Relaxed structures: HgZn3S4

In HgZn3S4, one S atom in 16 (site 2 of 3) was replaced by Te or Bi. All runs used one cell of 32 atoms, in which the atoms and the lattice relaxed.

HgZn3S4 (Pmn21), relaxed in HSE06:
{"group": "Pmn2_1", "cell": {"a": 7.831, "b": 6.779, "c": 6.422}, "sites": [["Hg", "2a", 0, 0.1648, 0.9999], ["S", "2a", 0, 0.1611, 0.3965], ["S", "2a", 0, 0.8111, 0.8629], ["S", "4b", 0.2366, 0.6579, 0.3615], ["Zn", "2a", 0, 0.8262, 0.4964], ["Zn", "4b", 0.2494, 0.3356, 0.4949]]}

HgZn3S4 (Pmn21), relaxed in PBEsol:
{"group": "Pmn2_1", "cell": {"a": 7.733, "b": 6.695, "c": 6.355}, "sites": [["Hg", "2a", 0, 0.1649, 0.0009], ["S", "2a", 0, 0.1607, 0.3984], ["S", "2a", 0, 0.8096, 0.862], ["S", "4b", 0.2356, 0.6572, 0.3603], ["Zn", "2a", 0, 0.8259, 0.4967], ["Zn", "4b", 0.2494, 0.3356, 0.4949]]}

Te substituting for S (site 2 of 3) in HgZn3S4 (Pmn21), 1 in 16, relaxed in HSE06:
32
Lattice="0 6.8075 6.4658 0 -6.8264 6.4857 7.9013 -0.0095 6.4757" pbc="T T T"
Zn 0 1.154 3.5
S 0 -1.146 3.984
S 1.893 2.34 4.193
Zn 2.158 -4.445 6.411
Hg 0 5.56 6.391
Hg 0 -1.191 6.544
Zn 3.987 -1.17 6.479
Zn 1.965 2.265 6.553
S 3.917 1.091 7.145
Te 0 -5.522 7.384
S 5.809 -2.359 7.376
S 2.137 -2.302 7.369
S 0 1.255 7.38
S 2.092 4.458 7.366
Hg 3.909 -5.715 9.705
Zn 1.987 -2.318 9.735
Zn 5.931 -2.287 9.735
Hg 3.993 1.102 9.695
Zn 1.97 4.53 9.725
Zn 5.914 4.499 9.725
Zn 0 1.161 9.753
S 0 -1.152 10.323
S 1.901 2.323 10.544
S 6 -4.494 10.554
S 3.949 -1.298 10.593
S 3.952 5.519 10.583
S 6.008 2.331 10.668
Zn 5.743 -4.454 12.887
Zn 3.915 -1.18 12.955
Zn 5.936 2.256 13.028
S 3.984 1.082 13.621
S 5.764 -2.311 13.845

Te substituting for S (site 2 of 3) in HgZn3S4 (Pmn21), 1 in 16, relaxed in PBEsol:
32
Lattice="0 6.7202 6.3972 0 -6.7411 6.4194 7.804 -0.0105 6.4083" pbc="T T T"
Zn 0 1.139 3.468
S 0 -1.132 3.937
S 1.863 2.316 4.159
Zn 2.135 -4.387 6.342
Hg 0 5.483 6.306
Zn 3.943 -1.158 6.409
Hg 0 -1.182 6.478
Zn 1.94 2.237 6.487
S 3.868 1.073 7.057
Te 0 -5.442 7.316
S 2.123 -2.277 7.299
S 5.732 -2.332 7.309
S 0 1.247 7.31
S 2.072 4.399 7.298
Hg 3.857 -5.644 9.596
Zn 1.965 -2.293 9.633
Zn 5.86 -2.257 9.635
Hg 3.947 1.086 9.585
Zn 5.839 4.437 9.622
Zn 1.944 4.473 9.624
Zn 0 1.147 9.652
S 0 -1.138 10.197
S 5.933 -4.435 10.449
S 1.871 2.296 10.437
S 3.901 -1.294 10.488
S 3.903 5.437 10.477
S 5.941 2.305 10.567
Zn 5.669 -4.398 12.75
Zn 3.861 -1.169 12.817
Zn 5.864 2.226 12.896
S 3.936 1.063 13.466
S 5.681 -2.288 13.708

Te substituting for S (site 2 of 3) in HgZn3S4 (Pmn21), 1 in 16, relaxed in r2SCAN:
32
Lattice="0 6.7646 6.4428 0 -6.7886 6.4681 7.8605 -0.012 6.4554" pbc="T T T"
Zn 0 1.148 3.492
S 0 -1.138 3.961
S 1.871 2.334 4.191
Hg 0 5.524 6.349
Zn 2.149 -4.421 6.39
Hg 0 -1.196 6.525
Zn 3.971 -1.171 6.458
Zn 1.953 2.253 6.534
S 3.894 1.078 7.101
Te 0 -5.481 7.372
S 5.77 -2.351 7.367
S 2.143 -2.298 7.357
S 0 1.261 7.364
S 2.09 4.425 7.354
Hg 3.882 -5.685 9.663
Zn 1.979 -2.309 9.705
Zn 5.902 -2.278 9.708
Hg 3.979 1.091 9.65
Zn 0 1.158 9.719
Zn 1.959 4.499 9.695
Zn 5.881 4.467 9.693
S 0 -1.145 10.266
S 5.978 -4.466 10.53
S 1.882 2.31 10.517
S 3.929 -1.31 10.57
S 5.989 2.322 10.647
S 3.932 5.466 10.557
Zn 5.711 -4.433 12.845
Zn 3.89 -1.183 12.913
Zn 5.908 2.241 12.989
S 3.966 1.066 13.556
S 5.717 -2.31 13.812

Bi substituting for S (site 2 of 3) in HgZn3S4 (Pmn21), 1 in 16, spin-polarized, relaxed in HSE06:
32
Lattice="0 6.8032 6.5343 0 -6.75 6.4795 7.9567 0.0266 6.5069" pbc="T T T"
Zn 0 1.248 3.664
S 0 -1.091 3.987
S 1.943 2.367 4.273
Hg 0 5.67 6.302
Zn 2.258 -4.484 6.408
Zn 4.005 -1.16 6.5
Hg 0 -1.159 6.568
Zn 1.961 2.333 6.633
S 3.865 1.093 7.207
S 2.146 -2.305 7.363
S 5.876 -2.254 7.404
S 0 1.29 7.416
S 2.08 4.523 7.431
Bi 0 -5.398 7.479
Hg 3.932 -5.619 9.724
Zn 2.028 -2.257 9.731
Zn 5.977 -2.203 9.767
Zn 0 1.214 9.794
Hg 4.025 1.158 9.751
Zn 5.929 4.52 9.759
Zn 1.98 4.574 9.794
S 0 -1.119 10.256
S 6.045 -4.418 10.581
S 3.978 -1.244 10.635
S 1.912 2.359 10.608
S 3.978 5.532 10.663
S 6.013 2.393 10.78
Zn 5.698 -4.457 12.915
Zn 3.952 -1.133 13.007
Zn 5.996 2.36 13.14
S 4.092 1.119 13.714
S 5.811 -2.279 13.87

Bi substituting for S (site 2 of 3) in HgZn3S4 (Pmn21), 1 in 16, spin-polarized, relaxed in PBEsol:
32
Lattice="0 6.7068 6.4612 0 -6.6743 6.4277 7.8466 0.0162 6.4444" pbc="T T T"
Zn 0 1.199 3.617
S 0 -1.1 3.957
S 1.905 2.329 4.242
Hg 0 5.606 6.249
Zn 2.215 -4.418 6.326
Zn 3.956 -1.153 6.435
Hg 0 -1.156 6.515
Zn 1.936 2.294 6.57
S 3.827 1.071 7.118
S 2.131 -2.288 7.308
S 5.789 -2.236 7.347
Bi 0 -5.304 7.429
S 0 1.272 7.353
S 2.058 4.454 7.364
Hg 3.863 -5.568 9.624
Zn 1.998 -2.252 9.648
Hg 3.983 1.123 9.64
Zn 5.894 -2.191 9.677
Zn 0 1.176 9.698
Zn 5.849 4.439 9.665
Zn 1.953 4.499 9.693
S 0 -1.124 10.159
S 5.963 -4.377 10.474
S 3.922 -1.257 10.543
S 1.883 2.313 10.491
S 3.924 5.433 10.56
S 5.942 2.345 10.686
Zn 5.632 -4.401 12.771
Zn 3.891 -1.136 12.879
Zn 5.911 2.31 13.014
S 4.02 1.087 13.563
S 5.715 -2.272 13.753

Bi substituting for S (site 2 of 3) in HgZn3S4 (Pmn21), 1 in 16, spin-polarized, relaxed in r2SCAN:
32
Lattice="0 6.7612 6.5089 0 -6.7142 6.4604 7.9128 0.0235 6.4847" pbc="T T T"
Zn 0 1.228 3.656
S 0 -1.091 3.963
S 1.919 2.356 4.268
Hg 0 5.667 6.267
Zn 2.242 -4.457 6.385
Hg 0 -1.16 6.55
Zn 3.991 -1.161 6.477
Zn 1.948 2.322 6.612
S 3.842 1.081 7.158
S 2.154 -2.3 7.348
S 5.836 -2.249 7.393
S 0 1.298 7.398
S 2.077 4.489 7.417
Bi 0 -5.348 7.468
Hg 3.903 -5.592 9.677
Zn 2.018 -2.251 9.7
Zn 5.941 -2.2 9.735
Hg 4.01 1.146 9.701
Zn 5.895 4.486 9.724
Zn 0 1.204 9.757
Zn 1.971 4.537 9.76
S 0 -1.119 10.197
S 6.022 -4.395 10.553
S 3.955 -1.258 10.609
S 1.891 2.342 10.577
S 3.958 5.479 10.634
S 5.994 2.38 10.753
Zn 5.671 -4.433 12.87
Zn 3.922 -1.137 12.962
Zn 5.965 2.346 13.097
S 4.07 1.104 13.643
S 5.759 -2.276 13.833
